Relaxed structures: Pb3Sn3S2Se4

A uniaxial stress strained Pb3Sn3S2Se4 along [1-100]. Positive strain is tensile. Indices refer to the conventional cell of the ordered crystal (P-3m1). The atoms and the rest of the lattice relaxed, so that the only stress is the imposed one.

Pb3Sn3S2Se4 (P-3m1), relaxed in SG4 (VASP):
{"group": "P-3m1", "cell": {"a": 4.194, "c": 20.595}, "sites": [["Pb", "1a", 0, 0, 0], ["Pb", "2d", "1/3", "2/3", 0.1629], ["S", "2d", "1/3", "2/3", 0.9183], ["Se", "2c", 0, 0, 0.252], ["Se", "2d", "1/3", "2/3", 0.4173], ["Sn", "1b", 0, 0, 0.5], ["Sn", "2d", "1/3", "2/3", 0.6657]]}

Pb3Sn3S2Se4 (P-3m1), relaxed in HISS+SOC (our DFT code):
{"group": "P-3m1", "cell": {"a": 4.229, "c": 20.755}, "sites": [["Pb", "1a", 0, 0, 0], ["Pb", "2d", "1/3", "2/3", 0.1622], ["S", "2d", "1/3", "2/3", 0.9184], ["Se", "2c", 0, 0, 0.2515], ["Se", "2d", "1/3", "2/3", 0.417], ["Sn", "1b", 0, 0, 0.5], ["Sn", "2d", "1/3", "2/3", 0.6666]]}

Pb3Sn3S2Se4 (P-3m1), relaxed in rev-vdW-DF2 (CP2K):
{"group": "P-3m1", "cell": {"a": 4.307, "c": 21.124}, "sites": [["Pb", "1a", 0, 0, 0], ["Pb", "2d", "1/3", "2/3", 0.1619], ["S", "2d", "1/3", "2/3", 0.9188], ["Se", "2c", 0, 0, 0.2501], ["Se", "2d", "1/3", "2/3", 0.4166], ["Sn", "1b", 0, 0, 0.5], ["Sn", "2d", "1/3", "2/3", 0.6672]]}

Pb3Sn3S2Se4 (P-3m1), +0.75% uniaxial strain along [1-100], relaxed in r2SCAN (our DFT code):
{"group": "C2/m", "cell": {"a": 7.439, "b": 4.255, "c": 20.855, "beta": 90.21}, "sites": [["Pb", "2a", 0, 0, 0], ["Pb", "4i", 0.1673, 0.5, 0.1629], ["S", "4i", 0.1666, 0.5, 0.9183], ["Se", "4i", 0, 0, 0.2515], ["Se", "4i", 0.1667, 0.5, 0.4171], ["Sn", "2c", 0, 0, 0.5], ["Sn", "4i", 0.1662, 0.5, 0.6662]]}

Pb3Sn3S2Se4 (P-3m1), +0.75% uniaxial strain along [1-100], relaxed in PBEsol (our DFT code):
{"group": "C2/m", "cell": {"a": 7.343, "b": 4.201, "c": 20.593, "beta": 90.23}, "sites": [["Pb", "2a", 0, 0, 0], ["Pb", "4i", 0.1671, 0.5, 0.1627], ["S", "4i", 0.1666, 0.5, 0.9184], ["Se", "4i", 0, 0, 0.2515], ["Se", "4i", 0.1667, 0.5, 0.4171], ["Sn", "2c", 0, 0, 0.5], ["Sn", "4i", 0.1664, 0.5, 0.6661]]}

Pb3Sn3S2Se4 (P-3m1), +0.75% uniaxial strain along [1-100], relaxed in SG4 (VASP):
{"group": "C2/m", "cell": {"a": 7.319, "b": 4.187, "c": 20.529, "beta": 90.25}, "sites": [["Pb", "2a", 0, 0, 0], ["Pb", "4i", 0.1671, 0.5, 0.1629], ["S", "4i", 0.1666, 0.5, 0.9183], ["Se", "4i", 0.0001, 0, 0.252], ["Se", "4i", 0.1667, 0.5, 0.4173], ["Sn", "2c", 0, 0, 0.5], ["Sn", "4i", 0.1664, 0.5, 0.6657]]}

Pb3Sn3S2Se4 (P-3m1), +0.75% uniaxial strain along [1-100], relaxed in HISS+SOC (our DFT code):
{"group": "C2/m", "cell": {"a": 7.38, "b": 4.221, "c": 20.733, "beta": 90.01}, "sites": [["Pb", "2a", 0, 0, 0], ["Pb", "4i", 0.1691, 0.5, 0.1621], ["S", "4i", 0.1667, 0.5, 0.9184], ["Se", "4i", 0.0001, 0, 0.7486], ["Se", "4i", 0.1666, 0.5, 0.417], ["Sn", "2c", 0, 0, 0.5], ["Sn", "4i", 0.1645, 0.5, 0.6666]]}

Pb3Sn3S2Se4 (P-3m1), +0.75% uniaxial strain along [1-100], relaxed in rev-vdW-DF2 (CP2K):
{"group": "C2/m", "cell": {"a": 7.515, "b": 4.3, "c": 21.065, "beta": 90.2}, "sites": [["Pb", "2a", 0, 0, 0], ["Pb", "4i", 0.1672, 0.5, 0.1619], ["S", "4i", 0.1666, 0.5, 0.9188], ["Se", "4i", 0, 0, 0.25], ["Se", "4i", 0.1667, 0.5, 0.4166], ["Sn", "2c", 0, 0, 0.5], ["Sn", "4i", 0.1664, 0.5, 0.6672]]}

Pb3Sn3S2Se4 (P-3m1), +1.5% uniaxial strain along [1-100], relaxed in r2SCAN (our DFT code):
{"group": "C2/m", "cell": {"a": 7.494, "b": 4.249, "c": 20.793, "beta": 90.4}, "sites": [["Pb", "2a", 0, 0, 0], ["Pb", "4i", 0.1682, 0.5, 0.1629], ["S", "4i", 0.1666, 0.5, 0.9183], ["Se", "4i", 0.0001, 0, 0.2515], ["Se", "4i", 0.1667, 0.5, 0.4171], ["Sn", "2c", 0, 0, 0.5], ["Sn", "4i", 0.1656, 0.5, 0.6662]]}

Pb3Sn3S2Se4 (P-3m1), +1.5% uniaxial strain along [1-100], relaxed in PBEsol (our DFT code):
{"group": "C2/m", "cell": {"a": 7.398, "b": 4.194, "c": 20.528, "beta": 90.45}, "sites": [["Pb", "2a", 0, 0, 0], ["Pb", "4i", 0.1676, 0.5, 0.1626], ["S", "4i", 0.1666, 0.5, 0.9184], ["Se", "4i", 0, 0, 0.2515], ["Se", "4i", 0.1667, 0.5, 0.4171], ["Sn", "2c", 0, 0, 0.5], ["Sn", "4i", 0.1661, 0.5, 0.6661]]}

Pb3Sn3S2Se4 (P-3m1), +1.5% uniaxial strain along [1-100], relaxed in SG4 (VASP):
{"group": "C2/m", "cell": {"a": 7.374, "b": 4.18, "c": 20.46, "beta": 90.48}, "sites": [["Pb", "2a", 0, 0, 0], ["Pb", "4i", 0.1676, 0.5, 0.1629], ["S", "4i", 0.1666, 0.5, 0.9183], ["Se", "4i", 0.0001, 0, 0.252], ["Se", "4i", 0.1667, 0.5, 0.4173], ["Sn", "2c", 0, 0, 0.5], ["Sn", "4i", 0.166, 0.5, 0.6657]]}

Pb3Sn3S2Se4 (P-3m1), +1.5% uniaxial strain along [1-100], relaxed in HISS+SOC (our DFT code):
{"group": "C2/m", "cell": {"a": 7.435, "b": 4.221, "c": 20.645, "beta": 90.41}, "sites": [["Pb", "2a", 0, 0, 0], ["Pb", "4i", 0.1694, 0.5, 0.162], ["S", "4i", 0.1669, 0.5, 0.9184], ["Se", "4i", 0.0006, 0, 0.7485], ["Se", "4i", 0.1665, 0.5, 0.417], ["Sn", "2c", 0, 0, 0.5], ["Sn", "4i", 0.164, 0.5, 0.6669]]}

Pb3Sn3S2Se4 (P-3m1), +1.5% uniaxial strain along [1-100], relaxed in rev-vdW-DF2 (CP2K):
{"group": "C2/m", "cell": {"a": 7.571, "b": 4.294, "c": 21.002, "beta": 90.39}, "sites": [["Pb", "2a", 0, 0, 0], ["Pb", "4i", 0.1678, 0.5, 0.1619], ["S", "4i", 0.1666, 0.5, 0.9188], ["Se", "4i", 0, 0, 0.25], ["Se", "4i", 0.1667, 0.5, 0.4166], ["Sn", "2c", 0, 0, 0.5], ["Sn", "4i", 0.166, 0.5, 0.6672]]}

Pb3Sn3S2Se4 (P-3m1), +2.25% uniaxial strain along [1-100], relaxed in r2SCAN (our DFT code):
{"group": "C2/m", "cell": {"a": 7.549, "b": 4.243, "c": 20.73, "beta": 90.58}, "sites": [["Pb", "2a", 0, 0, 0], ["Pb", "4i", 0.1693, 0.5, 0.1628], ["S", "4i", 0.1665, 0.5, 0.9183], ["Se", "4i", 0.0001, 0, 0.2514], ["Se", "4i", 0.1668, 0.5, 0.4171], ["Sn", "2c", 0, 0, 0.5], ["Sn", "4i", 0.1646, 0.5, 0.6662]]}

Pb3Sn3S2Se4 (P-3m1), +2.25% uniaxial strain along [1-100], relaxed in PBEsol (our DFT code):
{"group": "C2/m", "cell": {"a": 7.452, "b": 4.187, "c": 20.463, "beta": 90.65}, "sites": [["Pb", "2a", 0, 0, 0], ["Pb", "4i", 0.1681, 0.5, 0.1626], ["S", "4i", 0.1666, 0.5, 0.9184], ["Se", "4i", 0.0001, 0, 0.2514], ["Se", "4i", 0.1667, 0.5, 0.4171], ["Sn", "2c", 0, 0, 0.5], ["Sn", "4i", 0.1657, 0.5, 0.6661]]}

Pb3Sn3S2Se4 (P-3m1), +2.25% uniaxial strain along [1-100], relaxed in SG4 (VASP):
{"group": "C2/m", "cell": {"a": 7.428, "b": 4.173, "c": 20.392, "beta": 90.7}, "sites": [["Pb", "2a", 0, 0, 0], ["Pb", "4i", 0.168, 0.5, 0.1628], ["S", "4i", 0.1665, 0.5, 0.9183], ["Se", "4i", 0.0001, 0, 0.252], ["Se", "4i", 0.1667, 0.5, 0.4173], ["Sn", "2c", 0, 0, 0.5], ["Sn", "4i", 0.1659, 0.5, 0.6657]]}

Pb3Sn3S2Se4 (P-3m1), +2.25% uniaxial strain along [1-100], relaxed in HISS+SOC (our DFT code):
{"group": "C2/m", "cell": {"a": 7.49, "b": 4.215, "c": 20.58, "beta": 90.58}, "sites": [["Pb", "2a", 0, 0, 0], ["Pb", "4i", 0.1733, 0.5, 0.162], ["S", "4i", 0.1669, 0.5, 0.9184], ["Se", "4i", 0.0003, 0, 0.7486], ["Se", "4i", 0.1666, 0.5, 0.417], ["Sn", "2c", 0, 0, 0.5], ["Sn", "4i", 0.1599, 0.5, 0.6669]]}

Pb3Sn3S2Se4 (P-3m1), +2.25% uniaxial strain along [1-100], relaxed in rev-vdW-DF2 (CP2K):
{"group": "C2/m", "cell": {"a": 7.627, "b": 4.288, "c": 20.939, "beta": 90.57}, "sites": [["Pb", "2a", 0, 0, 0], ["Pb", "4i", 0.1686, 0.5, 0.1619], ["S", "4i", 0.1665, 0.5, 0.9188], ["Se", "4i", 0.0001, 0, 0.2499], ["Se", "4i", 0.1667, 0.5, 0.4166], ["Sn", "2c", 0, 0, 0.5], ["Sn", "4i", 0.1655, 0.5, 0.6672]]}

Pb3Sn3S2Se4 (P-3m1), +2.25% uniaxial strain along [1-100], other dimensions held, relaxed in r2SCAN (our DFT code):
{"group": "C2/m", "cell": {"a": 7.549, "b": 4.263, "c": 20.913, "beta": 90.0}, "sites": [["Pb", "2a", 0, 0, 0], ["Pb", "4i", 0.1696, 0.5, 0.8371], ["S", "4i", 0.1665, 0.5, 0.0817], ["Se", "4i", 0.0003, 0, 0.7486], ["Se", "4i", 0.1668, 0.5, 0.5829], ["Sn", "2c", 0, 0, 0.5], ["Sn", "4i", 0.1643, 0.5, 0.3338]]}

Pb3Sn3S2Se4 (P-3m1), +2.25% uniaxial strain along [1-100], other dimensions held, relaxed in PBEsol (our DFT code):
{"group": "C2/m", "cell": {"a": 7.452, "b": 4.208, "c": 20.657, "beta": 90.0}, "sites": [["Pb", "2a", 0, 0, 0], ["Pb", "4i", 0.1684, 0.5, 0.8374], ["S", "4i", 0.1665, 0.5, 0.0816], ["Se", "4i", 0.0003, 0, 0.7486], ["Se", "4i", 0.1668, 0.5, 0.5829], ["Sn", "2c", 0, 0, 0.5], ["Sn", "4i", 0.1655, 0.5, 0.3339]]}

Pb3Sn3S2Se4 (P-3m1), +2.25% uniaxial strain along [1-100], other dimensions held, relaxed in SG4 (VASP):
{"group": "C2/m", "cell": {"a": 7.428, "b": 4.194, "c": 20.595, "beta": 90.0}, "sites": [["Pb", "2a", 0, 0, 0], ["Pb", "4i", 0.168, 0.5, 0.8371], ["S", "4i", 0.1665, 0.5, 0.0817], ["Se", "4i", 0.0002, 0, 0.7481], ["Se", "4i", 0.1667, 0.5, 0.5828], ["Sn", "2c", 0, 0, 0.5], ["Sn", "4i", 0.166, 0.5, 0.3342]]}

Pb3Sn3S2Se4 (P-3m1), +2.25% uniaxial strain along [1-100], other dimensions held, relaxed in HISS+SOC (our DFT code):
{"group": "C2/m", "cell": {"a": 7.49, "b": 4.229, "c": 20.761, "beta": 90.0}, "sites": [["Pb", "2a", 0, 0, 0], ["Pb", "4i", 0.1753, 0.5, 0.8379], ["S", "4i", 0.1671, 0.5, 0.0818], ["Se", "4i", 0.0006, 0, 0.2518], ["Se", "4i", 0.1665, 0.5, 0.5828], ["Sn", "2c", 0, 0, 0.5], ["Sn", "4i", 0.1576, 0.5, 0.3333]]}

Pb3Sn3S2Se4 (P-3m1), +2.25% uniaxial strain along [1-100], other dimensions held, relaxed in rev-vdW-DF2 (CP2K):
{"group": "C2/m", "cell": {"a": 7.627, "b": 4.307, "c": 21.13, "beta": 90.0}, "sites": [["Pb", "2a", 0, 0, 0], ["Pb", "4i", 0.1688, 0.5, 0.8381], ["S", "4i", 0.1664, 0.5, 0.0812], ["Se", "4i", 0.0003, 0, 0.7501], ["Se", "4i", 0.1668, 0.5, 0.5834], ["Sn", "2c", 0, 0, 0.5], ["Sn", "4i", 0.1653, 0.5, 0.3328]]}
